Computed properties of Cd4Mg3Se2Te5 (R3m)

This crystal was derived from Hg4Zn3Se2Te5 (R3m; itself made from HgTe by substitution) by replacing Zn by Mg, then replacing Hg by Cd.

How was it computed?
Our DFT code relaxed the cell in r2SCAN, with our DFT code's soft PAW datasets, plane waves to 500 eV, Gaussian smearing of 0.02 eV. A copy was also relaxed with the hybrid HSE06 (our DFT code) and PBEsol (our DFT code).

Computing times, on virtual CPUs of a shared AMD EPYC server
Method | k-points | One run
r2SCAN (our DFT code) | 6×6×6 | 2 min on 2 CPUs
PBEsol (our DFT code) | 6×6×6 | 2.1 min on 1 CPU
r2SCAN+SOC (our DFT code) | 6×6×6 | 1.9 min on 6 CPUs
revPBE0 (our DFT code) | 4×4×4 | 94 s on 8 CPUs
HSE06 (our DFT code) | 4×4×4 | 75 s on 8 CPUs
One run is the wall time to compute the 14-atom cell from scratch, at fixed geometry with those k-points, plus any analysis of its bands, orbitals and charges, which differs between methods. Semilocal runs correct the energies, forces and stresses of revPBE0 (our DFT code) and HSE06 (our DFT code) for a coarse k-mesh, and a single run's time leaves them out.

Spin-orbit coupling is left out of the properties listed below, though the crystal holds Te. The HSE06 k-mesh is coarse, which can put its gap about 0.1 eV off.

What does the calculation predict?
Band gap (eV): r2SCAN gives 1.11, HSE06 gives 1.48, PBEsol gives 0.61
Formation energy (eV/atom): r2SCAN gives −0.843, HSE06 gives −0.846, PBEsol gives −0.635
Volume per atom (Å³): r2SCAN gives 32.56, HSE06 gives 32.63, PBEsol gives 31.86
Bulk modulus (GPa): PBEsol gives 41

In r2SCAN the gap is direct; the valence edge is mainly Te p. revPBE0 typically makes a semiconductor's gap 0.6 eV too wide. The hybrid revPBE0 in our DFT code disagrees on the band gap, giving 2.17 eV. AK13 in the program VASP disagrees on the band gap, giving 1.85 eV.

What is known of its stability?
At 0 K, r2SCAN finds no imaginary vibration at the zone centre.

Where are the atoms?
The crystal is trigonal, R3m (No. 160, hexagonal axes), with a = 4.518 Å, c = 77.371 Å. Its sites are Mg 3a (0, 0, 0.7172), 3a (0, 0, 0.4259), 3a (0, 0, 0.2852); Se 3a (0, 0, 0.7505), 3a (0, 0, 0.8930); Te 3a (0, 0, 0.0381), 3a (0, 0, 0.4620), 3a (0, 0, 0.1786), 3a (0, 0, 0.6063), 3a (0, 0, 0.3214); Cd 3a (0, 0, 0.0016), 3a (0, 0, 0.1421), 3a (0, 0, 0.8586), 3a (0, 0, 0.5695).